Relaxed structures: Ge3Si7

Biaxial strain was applied to Ge3Si7 in the (100) plane. Positive strain is tensile. Indices refer to the conventional cell of the ordered crystal (Cm). On the cubic axes of the simpler crystal in which Si and Ge aren't told apart, (100) is of the type {211}. The atoms and the rest of the lattice relaxed, so that the only stress is the imposed one.

Ge3Si7 (Cm), -2% biaxial strain in the (100) plane, relaxed in PBE (GPAW):
{"group": "Cm", "cell": {"a": 13.031, "b": 3.85, "c": 9.43, "beta": 118.46}, "sites": [["Ge", "2a", 0.095, 0.5, 0.8934], ["Ge", "2a", 0.2032, 0, 0.0528], ["Ge", "2a", 0.3024, 0.5, 0.4534], ["Si", "2a", 0.0015, 0, 0.2489], ["Si", "2a", 0.0018, 0, 0.4976], ["Si", "2a", 0.0999, 0.5, 0.643], ["Si", "2a", 0.198, 0, 0.3023], ["Si", "2a", 0.2984, 0.5, 0.7052], ["Si", "2a", 0.3965, 0, 0.8505], ["Si", "2a", 0.4034, 0, 0.1028]]}

Ge3Si7 (Cm), -1% biaxial strain in the (100) plane, relaxed in PBE (GPAW):
{"group": "Cm", "cell": {"a": 13.028, "b": 3.889, "c": 9.526, "beta": 119.0}, "sites": [["Ge", "2a", 0.198, 0, 0.5464], ["Ge", "2a", 0.2972, 0.5, 0.947], ["Ge", "2a", 0.4047, 0, 0.1068], ["Si", "2a", 0.0963, 0.5, 0.8974], ["Si", "2a", 0.1037, 0.5, 0.1493], ["Si", "2a", 0.2012, 0, 0.2949], ["Si", "2a", 0.3017, 0.5, 0.6978], ["Si", "2a", 0.4005, 0, 0.3569], ["Si", "2a", 0.4979, 0.5, 0.5026], ["Si", "2a", 0.4989, 0.5, 0.7509]]}

Ge3Si7 (Cm), +1% biaxial strain in the (100) plane, relaxed in PBE (GPAW):
{"group": "Cm", "cell": {"a": 13.032, "b": 3.968, "c": 9.718, "beta": 120.02}, "sites": [["Ge", "2a", 0.096, 0.5, 0.893], ["Ge", "2a", 0.2021, 0, 0.0532], ["Ge", "2a", 0.3013, 0.5, 0.4538], ["Si", "2a", 0.0005, 0, 0.2493], ["Si", "2a", 0.0027, 0, 0.4971], ["Si", "2a", 0.0988, 0.5, 0.6431], ["Si", "2a", 0.1989, 0, 0.302], ["Si", "2a", 0.2996, 0.5, 0.7051], ["Si", "2a", 0.3958, 0, 0.8511], ["Si", "2a", 0.4043, 0, 0.1024]]}

Ge3Si7 (Cm), +2% biaxial strain in the (100) plane, relaxed in PBE (GPAW):
{"group": "Cm", "cell": {"a": 13.039, "b": 4.007, "c": 9.815, "beta": 120.51}, "sites": [["Ge", "2a", 0.0964, 0.5, 0.8929], ["Ge", "2a", 0.2018, 0, 0.0532], ["Ge", "2a", 0.301, 0.5, 0.4539], ["Si", "2a", 0.0002, 0, 0.2493], ["Si", "2a", 0.0029, 0, 0.4969], ["Si", "2a", 0.0985, 0.5, 0.6431], ["Si", "2a", 0.1992, 0, 0.302], ["Si", "2a", 0.2999, 0.5, 0.7052], ["Si", "2a", 0.3956, 0, 0.8512], ["Si", "2a", 0.4046, 0, 0.1023]]}

Ge3Si7 (Cm), +2% biaxial strain in the (100) plane, other dimensions held, relaxed in PBE (GPAW):
{"group": "Cm", "cell": {"a": 13.093, "b": 4.007, "c": 9.815, "beta": 120.01}, "sites": [["Ge", "2a", 0.0962, 0.5, 0.8931], ["Ge", "2a", 0.2019, 0, 0.0531], ["Ge", "2a", 0.3011, 0.5, 0.4537], ["Si", "2a", 0.0004, 0, 0.2493], ["Si", "2a", 0.0029, 0, 0.497], ["Si", "2a", 0.0987, 0.5, 0.6431], ["Si", "2a", 0.199, 0, 0.302], ["Si", "2a", 0.2997, 0.5, 0.7052], ["Si", "2a", 0.3956, 0, 0.8511], ["Si", "2a", 0.4045, 0, 0.1024]]}
